GaScO3 (P3m1)

This crystal was derived from LaScO3 (P3m1; itself made from La2O3 by substitution) by replacing La by Ga.

Method
The geometry is from PBEsol (VASP, 520 eV cutoff) under symmetry constraints. Single-point runs followed with SCAN (GPAW). Values from the machine-learned potential MACE-MPA-0 follow a separate relaxation.

Computing times, on virtual CPUs of a shared server
Method | k-points | One run
PBEsol (VASP) | 8×8×5 | not given
SCAN (GPAW) | 8×8×5 | 3.4 min on 2 CPUs
MACE-MPA-0 | n/a | under 1 s on 1 CPU
One run is the wall time to compute the 5-atom cell from scratch, at fixed geometry with those k-points, plus any analysis of its bands, orbitals and charges, which differs between methods.

The cell's proportions changed by 32% as it relaxed. A machine-learned potential finds that this structure, once disturbed, distorts and gains at least 161 meV per atom.

Structure
{"space_group": "P3m1 (No. 156)", "abc_angstrom": [3.126, 3.126, 6.493], "angles": [90, 90, 120], "sites": [["O", "1b", 0.3333, 0.6667, 0.332], ["O", "1a", 0, 0, 0.6833], ["O", "1c", 0.6667, 0.3333, 0.9953], ["Sc", "1a", 0, 0, 0.2099], ["Ga", "1b", 0.3333, 0.6667, 0.7796]]}

Sc has 6 O at 1.97 to 2.28 Å; Ga has 6 O at 1.91 to 2.28 Å.

Properties
Property | Method and value
Band gap (eV) | PBEsol gives 2.72, SCAN gives 3.26
Formation energy (eV/atom) | PBEsol gives −2.618, MACE-MPA-0 gives −2.663
Volume per atom (Å³) | PBEsol gives 10.99, MACE-MPA-0 gives 11.72
Mean static permittivity | PBEsol gives 25.0
Harmonic-mean electron mass (m_e) | PBEsol gives 0.375
Harmonic-mean hole mass (m_e) | PBEsol gives 1.06
Long-wavelength refractive index | PBEsol gives 2.15

In PBEsol the gap is direct; the valence edge is mainly O p; the conduction edge is mainly Ga s and O s.

Stability
At 0 K, PBEsol finds it unstable against strain.